Computed properties of ZnAsS3 (C2/m)

This crystal was built from ZnPS3 (C2/m) by replacing P by As.

We optimised the atoms and lattice with plane-wave r2SCAN+D3(BJ) in our DFT code, keeping the symmetry. For comparison we relaxed it with the hybrid HSE06+D3(BJ) (our DFT code) and rVV10 (our DFT code).

Computing times, on virtual CPUs of a shared AMD EPYC server
Method | k-points | One run
r2SCAN+D3(BJ) (our DFT code) | 5×5×4 | 55 s on 1 CPU
rVV10 (our DFT code) | 5×5×4 | 33 s on 1 CPU
r2SCAN+rVV10+SOC (our DFT code) | 5×5×4 | 57 s on 2 CPUs
TASK (VASP) | 5×5×4 | not given
sX-LDA (VASP) | 3×3×2 | not given
HSE06+D3(BJ) (our DFT code) | 5×5×4 | 88 s on 2 CPUs
One run is the wall time to compute the 10-atom cell from scratch, at fixed geometry with those k-points, plus any analysis of its bands, orbitals and charges, which differs between methods.

The formation energy's elemental references include the S8 molecule. HSE06+D3(BJ) (our DFT code): In tests on layered crystals, this functional made a layer's own lattice about 1% too small, and put the layers about 3% too close.

The crystal is monoclinic (C2/m). Its primitive cell in JSON:
{"lattice_angstrom": [[3.0323, -5.259, -0.009], [3.0323, 5.259, -0.009], [-2.0256, 0.0, 6.4838]], "species": ["As", "As", "S", "S", "S", "S", "S", "S", "Zn", "Zn"], "fractional": [[0.4356, 0.4356, 0.8158], [0.5644, 0.5644, 0.1842], [0.2382, 0.2382, 0.2516], [0.7618, 0.7618, 0.7484], [0.935, 0.5864, 0.2497], [0.065, 0.4136, 0.7503], [0.4136, 0.065, 0.7503], [0.5864, 0.935, 0.2497], [0.8324, 0.1676, 0.0], [0.1676, 0.8324, 0.0]]}

Method | Band gap (eV) | Formation energy (eV/atom) | Volume per atom (Å³) | Bulk modulus (GPa)
r2SCAN+D3(BJ) | 1.90 | −0.383 | 20.66 | n/a
HSE06+D3(BJ) | 2.68 | −0.409 | 19.87 | 40
rVV10 | 1.12 | −0.311 | 21.58 | 35

In r2SCAN+D3(BJ) the gap is indirect; the valence edge is mainly S p; the conduction edge is mainly S p and As s.

At 0 K, r2SCAN+D3(BJ) finds no imaginary vibration at the zone centre.